Relaxed structures: Ta2Nb

In Ta2Nb, every Ta atom was replaced by Ti or Zr. Each began in the structure of Ta2Nb, and the atoms and the lattice relaxed within its symmetry.

Ta2Nb (I4/mmm), relaxed in vdW-DF-cx (VASP):
{"group": "I4/mmm", "cell": {"a": 3.282, "c": 9.839}, "sites": [["Nb", "2a", 0, 0, 0], ["Ta", "4e", 0, 0, 0.3348]]}

Ta2Nb (I4/mmm), relaxed in BEEF-vdW (VASP):
{"group": "I4/mmm", "cell": {"a": 3.319, "c": 9.958}, "sites": [["Nb", "2a", 0, 0, 0], ["Ta", "4e", 0, 0, 0.3349]]}

Ta2Nb (I4/mmm), relaxed in LAK (VASP):
{"group": "I4/mmm", "cell": {"a": 3.358, "c": 10.088}, "sites": [["Nb", "2a", 0, 0, 0], ["Ta", "4e", 0, 0, 0.3353]]}

Ta2Nb (I4/mmm), relaxed in HSE06 (our DFT code):
{"group": "I4/mmm", "cell": {"a": 3.304, "c": 9.908}, "sites": [["Nb", "2a", 0, 0, 0], ["Ta", "4e", 0, 0, 0.3359]]}

Ta2Nb (I4/mmm), relaxed in HSE03+SOC (our DFT code):
{"group": "I4/mmm", "cell": {"a": 3.306, "c": 9.902}, "sites": [["Nb", "2a", 0, 0, 0], ["Ta", "4e", 0, 0, 0.336]]}

Ta2Nb (I4/mmm), relaxed in WC (SIESTA):
{"group": "I4/mmm", "cell": {"a": 3.283, "c": 9.85}, "sites": [["Nb", "2a", 0, 0, 0], ["Ta", "4e", 0, 0, 0.3346]]}

Ti2Nb (I4/mmm), relaxed in vdW-DF-cx (VASP):
{"group": "I4/mmm", "cell": {"a": 3.405, "c": 8.686}, "sites": [["Nb", "2a", 0, 0, 0], ["Ti", "4e", 0, 0, 0.3376]]}

Ti2Nb (I4/mmm), relaxed in BEEF-vdW (VASP):
{"group": "I4/mmm", "cell": {"a": 3.439, "c": 8.843}, "sites": [["Nb", "2a", 0, 0, 0], ["Ti", "4e", 0, 0, 0.3378]]}

Ti2Nb (I4/mmm), relaxed in LAK (VASP):
{"group": "I4/mmm", "cell": {"a": 3.465, "c": 9.179}, "sites": [["Nb", "2a", 0, 0, 0], ["Ti", "4e", 0, 0, 0.3396]]}

Ti2Nb (I4/mmm), relaxed in HSE06 (our DFT code):
{"group": "I4/mmm", "cell": {"a": 3.45, "c": 8.741}, "sites": [["Nb", "2a", 0, 0, 0], ["Ti", "4e", 0, 0, 0.3394]]}

Ti2Nb (I4/mmm), relaxed in HSE03+SOC (our DFT code):
{"group": "I4/mmm", "cell": {"a": 3.442, "c": 8.781}, "sites": [["Nb", "2a", 0, 0, 0], ["Ti", "4e", 0, 0, 0.3395]]}

Ti2Nb (I4/mmm), relaxed in WC (SIESTA):
{"group": "I4/mmm", "cell": {"a": 3.4, "c": 8.791}, "sites": [["Nb", "2a", 0, 0, 0], ["Ti", "4e", 0, 0, 0.3385]]}

Zr2Nb (I4/mmm), unstable to distortion according to a learned potential, relaxed in r2SCAN (our DFT code):
{"group": "I4/mmm", "cell": {"a": 3.489, "c": 10.478}, "sites": [["Nb", "2a", 0, 0, 0], ["Zr", "4e", 0, 0, 0.3457]]}

Zr2Nb (I4/mmm), unstable to distortion according to a learned potential, relaxed in PBEsol (our DFT code):
{"group": "I4/mmm", "cell": {"a": 3.438, "c": 10.339}, "sites": [["Nb", "2a", 0, 0, 0], ["Zr", "4e", 0, 0, 0.3445]]}

Zr2Nb (I4/mmm), unstable to distortion according to a learned potential, relaxed in vdW-DF-cx (VASP):
{"group": "I4/mmm", "cell": {"a": 3.443, "c": 10.344}, "sites": [["Nb", "2a", 0, 0, 0], ["Zr", "4e", 0, 0, 0.3444]]}

Zr2Nb (I4/mmm), unstable to distortion according to a learned potential, relaxed in BEEF-vdW (VASP):
{"group": "I4/mmm", "cell": {"a": 3.491, "c": 10.503}, "sites": [["Nb", "2a", 0, 0, 0], ["Zr", "4e", 0, 0, 0.3448]]}

Zr2Nb (I4/mmm), unstable to distortion according to a learned potential, relaxed in LAK (VASP):
{"group": "I4/mmm", "cell": {"a": 3.588, "c": 10.542}, "sites": [["Nb", "2a", 0, 0, 0], ["Zr", "4e", 0, 0, 0.3464]]}

Zr2Nb (I4/mmm), unstable to distortion according to a learned potential, relaxed in HSE06 (our DFT code):
{"group": "I4/mmm", "cell": {"a": 3.519, "c": 10.311}, "sites": [["Nb", "2a", 0, 0, 0], ["Zr", "4e", 0, 0, 0.3474]]}

Zr2Nb (I4/mmm), unstable to distortion according to a learned potential, relaxed in HSE03+SOC (our DFT code):
{"group": "I4/mmm", "cell": {"a": 3.508, "c": 10.363}, "sites": [["Nb", "2a", 0, 0, 0], ["Zr", "4e", 0, 0, 0.3469]]}

Zr2Nb (I4/mmm), unstable to distortion according to a learned potential, relaxed in WC (SIESTA):
{"group": "I4/mmm", "cell": {"a": 3.447, "c": 10.362}, "sites": [["Nb", "2a", 0, 0, 0], ["Zr", "4e", 0, 0, 0.3445]]}

Zr2Nb (I4/mmm), held on the lattice of Ta2Nb, relaxed in r2SCAN (our DFT code):
{"group": "I4/mmm", "cell": {"a": 3.303, "c": 9.912}, "sites": [["Nb", "2a", 0, 0, 0], ["Zr", "4e", 0, 0, 0.3415]]}

Zr2Nb (I4/mmm), held on the lattice of Ta2Nb, relaxed in PBEsol (our DFT code):
{"group": "I4/mmm", "cell": {"a": 3.277, "c": 9.829}, "sites": [["Nb", "2a", 0, 0, 0], ["Zr", "4e", 0, 0, 0.3407]]}

Zr2Nb (I4/mmm), held on the lattice of Ta2Nb, relaxed in vdW-DF-cx (VASP):
{"group": "I4/mmm", "cell": {"a": 3.282, "c": 9.839}, "sites": [["Nb", "2a", 0, 0, 0], ["Zr", "4e", 0, 0, 0.3407]]}

Zr2Nb (I4/mmm), held on the lattice of Ta2Nb, relaxed in BEEF-vdW (VASP):
{"group": "I4/mmm", "cell": {"a": 3.319, "c": 9.958}, "sites": [["Nb", "2a", 0, 0, 0], ["Zr", "4e", 0, 0, 0.3411]]}

Zr2Nb (I4/mmm), held on the lattice of Ta2Nb, relaxed in LAK (VASP):
{"group": "I4/mmm", "cell": {"a": 3.357, "c": 10.088}, "sites": [["Nb", "2a", 0, 0, 0], ["Zr", "4e", 0, 0, 0.3424]]}

Zr2Nb (I4/mmm), held on the lattice of Ta2Nb, relaxed in HSE06 (our DFT code):
{"group": "I4/mmm", "cell": {"a": 3.304, "c": 9.907}, "sites": [["Nb", "2a", 0, 0, 0], ["Zr", "4e", 0, 0, 0.3425]]}

Zr2Nb (I4/mmm), held on the lattice of Ta2Nb, relaxed in HSE03+SOC (our DFT code):
{"group": "I4/mmm", "cell": {"a": 3.305, "c": 9.903}, "sites": [["Nb", "2a", 0, 0, 0], ["Zr", "4e", 0, 0, 0.3422]]}

Zr2Nb (I4/mmm), held on the lattice of Ta2Nb, relaxed in WC (SIESTA):
{"group": "I4/mmm", "cell": {"a": 3.284, "c": 9.849}, "sites": [["Nb", "2a", 0, 0, 0], ["Zr", "4e", 0, 0, 0.3407]]}
